Relaxed structures: TaNb2Si2

Films of TaNb2Si2 with (100) faces were cut to different thicknesses. Each has the bulk's composition, and bare surfaces. Indices refer to the conventional cell of the ordered crystal (P4/mbm). The in-plane lattice was held at the bulk's, and all atoms relaxed.

TaNb2Si2 (P4/mbm), relaxed in r2SCAN+SOC:
{"group": "P4/mbm", "cell": {"a": 6.707, "c": 3.503}, "sites": [["Nb", "4h", 0.1717, 0.6717, 0.5], ["Si", "4g", 0.1275, 0.3725, 0], ["Ta", "2a", 0, 0, 0]]}

The (100) surface of TaNb2Si2 (P4/mbm), 6.7 Å film, relaxed in r2SCAN:
10
Lattice="6.7092 0 0 0 3.5028 0 0 0 18.634" pbc="T T F"
Si 2.493 0 6.709
Nb 4.596 1.751 6.712
Ta 6.68 0 7.612
Si 4.156 0 8.512
Nb 2.204 1.751 8.832
Nb 5.558 1.751 9.802
Si 0.802 0 10.122
Ta 3.325 0 11.022
Si 5.847 0 11.925
Nb 1.241 1.751 11.922

The (100) surface of TaNb2Si2 (P4/mbm), 6.7 Å film, relaxed in PBEsol:
10
Lattice="6.6883 0 0 0 3.4712 0 0 0 18.634" pbc="T T F"
Si 2.488 0 6.705
Nb 4.588 1.736 6.73
Ta 6.656 0 7.62
Si 4.141 0 8.523
Nb 2.192 1.736 8.827
Nb 5.537 1.736 9.807
Si 0.797 0 10.111
Ta 3.312 0 11.014
Si 5.832 0 11.929
Nb 1.244 1.736 11.904

The (100) surface of TaNb2Si2 (P4/mbm), 10.0 Å film, relaxed in r2SCAN:
15
Lattice="6.7092 0 0 0 3.5028 0 0 0 21.9782" pbc="T T F"
Si 2.52 0 6.699
Nb 4.657 1.751 6.699
Ta 0.012 0 7.6
Si 4.207 0 8.473
Nb 2.241 1.751 8.841
Nb 5.562 1.751 9.843
Si 0.834 0 10.116
Ta 3.355 0 10.989
Si 5.875 0 11.862
Nb 1.148 1.751 12.136
Nb 4.468 1.751 13.138
Si 2.503 0 13.505
Ta 6.697 0 14.379
Si 4.189 0 15.279
Nb 2.052 1.751 15.279

The (100) surface of TaNb2Si2 (P4/mbm), 10.0 Å film, relaxed in PBEsol:
15
Lattice="6.6883 0 0 0 3.4712 0 0 0 21.9782" pbc="T T F"
Si 2.518 0 6.699
Nb 4.653 1.736 6.72
Ta 0.012 0 7.617
Si 4.191 0 8.488
Nb 2.232 1.736 8.84
Nb 5.546 1.736 9.846
Si 0.836 0 10.117
Ta 3.344 0 10.989
Si 5.853 0 11.861
Nb 1.142 1.736 12.133
Nb 4.456 1.736 13.138
Si 2.497 0 13.49
Ta 6.676 0 14.361
Si 4.171 0 15.279
Nb 2.035 1.736 15.258

The (100) surface of TaNb2Si2 (P4/mbm), 13.4 Å film, relaxed in r2SCAN+SOC:
20
Lattice="6.7073 0 0 0 3.5034 0 0 0 25.3223" pbc="T T F"
Si 2.5 0 6.699
Nb 4.637 1.752 6.7
Ta 6.702 0 7.594
Si 4.187 0 8.466
Nb 2.222 1.752 8.849
Nb 5.532 1.752 9.848
Si 0.809 0 10.102
Ta 3.328 0 10.973
Si 5.837 0 11.838
Nb 1.136 1.752 12.134
Nb 4.489 1.752 13.188
Si 2.484 0 13.484
Ta 6.682 0 14.349
Si 4.163 0 15.22
Nb 2.178 1.752 15.475
Nb 5.575 1.752 16.474
Si 0.833 0 16.856
Ta 3.348 0 17.729
Si 5.854 0 18.624
Nb 1.283 1.752 18.623
